Relaxed structures: ScGaO3

The crystal structure of ScGaO3 was changed from C2/m to Pnma or P63/mmc. The composition was held, and the atoms and the lattice relaxed within each structure's symmetry.

ScGaO3 (C2/m), unstable to distortion according to a learned potential, relaxed in r2SCAN (VASP):
{"group": "C2/m", "cell": {"a": 11.114, "b": 3.078, "c": 6.711, "beta": 105.25}, "sites": [["Ga", "4i", 0.155, 0.5, 0.343], ["O", "4i", 0.0142, 0.5, 0.7907], ["O", "4i", 0.1581, 0, 0.5254], ["O", "4i", 0.2117, 0, 0.1515], ["Sc", "4i", 0.1325, 0, 0.8283]]}

ScGaO3 (Pnma), relaxed in r2SCAN (VASP):
{"group": "Pnma", "cell": {"a": 5.354, "b": 7.489, "c": 5.03}, "sites": [["Ga", "4b", 0, 0, 0.5], ["O", "4c", 0.059, 0.75, 0.6384], ["O", "8d", 0.191, 0.5704, 0.187], ["Sc", "4c", 0.0706, 0.25, 0.9751]]}

ScGaO3 (Pnma), relaxed in PBEsol (Quantum ESPRESSO):
{"group": "Pnma", "cell": {"a": 5.333, "b": 7.492, "c": 5.003}, "sites": [["Ga", "4b", 0, 0, 0.5], ["O", "4c", 0.0615, 0.75, 0.6422], ["O", "8d", 0.1906, 0.5723, 0.1867], ["Sc", "4c", 0.0716, 0.25, 0.9736]]}

ScGaO3 (P63/mmc), unstable to distortion according to a learned potential, relaxed in r2SCAN (VASP):
{"group": "P6_3/mmc", "cell": {"a": 3.297, "c": 11.773}, "sites": [["Ga", "2c", "1/3", "2/3", 0.25], ["O", "2b", 0, 0, 0.25], ["O", "4f", "1/3", "2/3", 0.0841], ["Sc", "2a", 0, 0, 0]]}
